Cubic Ca4TeS3 from first principles

Ca4TeS3 was modelled from CaS (Fm-3m) by replacing 25% of the S by Te in an ordered pattern.

Method
VASP relaxed the cell in PBEsol, with PBE PAW potentials (S, Ca_sv, Te), a 450 eV cutoff, Gaussian smearing of 0.02 eV. That geometry also served for G0W0@PBE (VASP).

Computing times, on virtual CPUs of a shared server
Method | k-points | One run
PBEsol (VASP) | 5×5×5 | not given
SCAN (VASP) | 5×5×5 | not given
HSE06 (PySCF) | 3×3×3 | 22 min on 1 CPU
G0W0@PBE (VASP) | 2×2×2 | not given
One run is the wall time to compute the 8-atom cell from scratch, at fixed geometry with those k-points, plus any analysis of its bands, orbitals and charges, which differs between methods.

The G0W0@PBE gap is rough, as its k-mesh is coarse. Spin-orbit coupling is left out of the properties listed below, though the crystal holds Te. The formation energy's elemental references include the S8 molecule. The thermal expansion is from quasi-harmonic theory to first order, for the perfect crystal. Against 85 measured crystals, PBEsol's mean coefficient was typically 8% off in insulators and 12% in metals, mostly too low, and one time in ten a quarter off or more. The phonons were computed in supercells, with k-meshes of their own. The learned potential's expansion is only a rough guide: typically 10% off PBEsol's, and at times a third or more.

Structure
The crystal is cubic, Pm-3m (No. 221), with a = 5.835 Å. Its sites are Te 1b (1/2, 1/2, 1/2); S 3d (0, 0, 1/2); Ca 1a (0, 0, 0), 3c (0, 1/2, 1/2).

Stability
At 0 K, PBEsol finds no imaginary vibration at the zone centre, though SCAN in the program VASP finds it unstable, with imaginary vibration at the zone centre (down to 46i cm⁻¹). Its PBEsol energy of mixing from CaS and CaTe in the Fm-3m structure is +96 meV/atom.

Properties
Property | Method and value
Band gap (eV) | PBEsol gives 1.87, G0W0@PBE gives 3.50
Formation energy (eV/atom) | PBEsol gives −1.972
Volume per atom (Å³) | PBEsol gives 24.83
Mean linear thermal expansion coefficient at 300 K (10⁻⁶/K) | PBEsol gives 16.3

In PBEsol the gap is direct in this ordered cell; the valence edge is mainly S p and Te p; the conduction edge is mainly Ca d. GLLB-SC in the program GPAW has no result, as it didn't converge within the allowed steps.